Crystal record: LiMnF3 (P6322)

The starting structure is Materials Project mp-754676.

Method
VASP relaxed the atoms and the lattice in PBE+U, with PBE PAW potentials (Li_sv, F, Mn_pv), a 520 eV cutoff, Gaussian smearing of 0.05 eV, U = 3.9 eV on Mn d and 5×5×5 k-points along the computed cell's own vectors. r2SCAN was run once at that geometry, with no U, from the same starting spins. The spins are collinear and spin–orbit coupling is left out, so no moment has an orbital part. An atom's moment is the part within a sphere round it, so the atoms' moments needn't add up to the cell's. In a test, such moments on V to Ni lay typically 0.2 to 0.4 μB from measured ordered moments. In a test, a search of spin orders like the one below ended with antiparallel spins for three in four known antiferromagnets, and with parallel ones for seven in eight ferromagnets.

Computing times, on virtual CPUs of a shared Intel Xeon server
Method | k-points | Work | Runs | Total CPU time
PBE+U (VASP) | 5×5×5 | 1 cell of 10 atoms, relaxed | 7 | 55 min
r2SCAN (VASP) | 5×5×5 | 1 cell of 10 atoms, fixed geometry | 1 | 7.8 min
A total includes any relaxation, mostly from another method's geometry, and further runs for band edges, spin states, other properties or references, whose cells and meshes can differ.

The PBE+U formation energy is against the pure elements, each relaxed by the same method but with no U on Mn. It includes the fitted corrections of Wang et al. (2021) that the Materials Project uses: −0.462 eV for each F and −1.668 eV for each Mn. In a test on known compounds, such values lay typically 0.05 eV per atom from measured enthalpies, and over 0.18 in one case of ten. It doesn't show whether the crystal is stable against other compounds.

Results
Net spin moment of the 10-atom cell: PBE+U gives 0.00 μB, r2SCAN gives 0.00 μB
Formation energy: PBE+U gives −3.041 eV/atom
Volume: PBE+U gives 11.32 Å³ per atom

In PBE+U the state given has antiparallel spins that cancel, and a gap at the computed k-points. Its spins started with sizes of 5 μB on Mn. The crystal was first relaxed from a start with parallel spins, and two other patterns of signs were then tried at that geometry. The lower lay 11 meV per atom of Mn below the first state, so it was relaxed in its turn and is the one given. The first had parallel spins, with a net moment of 10.00 μB for this cell. An order that wasn't tried may lie lower. The relaxation kept the symmetry of the atoms and their starting spins. Any distortions of under 0.02 Å were then averaged out.

Structure
The crystal is hexagonal (P6322). Its 10-atom cell in POSCAR format:
LiMnF3
1.0
5.192 0 0
-2.596 4.4964 0
0 0 4.8482
Li F Mn
2 6 2
Direct
0 0 0.75
0 0 0.25
0 0.6901 0
0.3099 0.3099 0
0.3099 0 0.5
0.6901 0 0
0.6901 0.6901 0.5
0 0.3099 0.5
0.6667 0.3333 0.25
0.3333 0.6667 0.75

Spin moments in μB, in the same order of atoms:
PBE+U: 0.00 0.00 0.00 0.00 0.00 0.00 0.00 0.00 4.68 −4.68
r2SCAN: 0.00 0.00 0.00 0.00 0.00 0.00 0.00 0.00 4.62 −4.62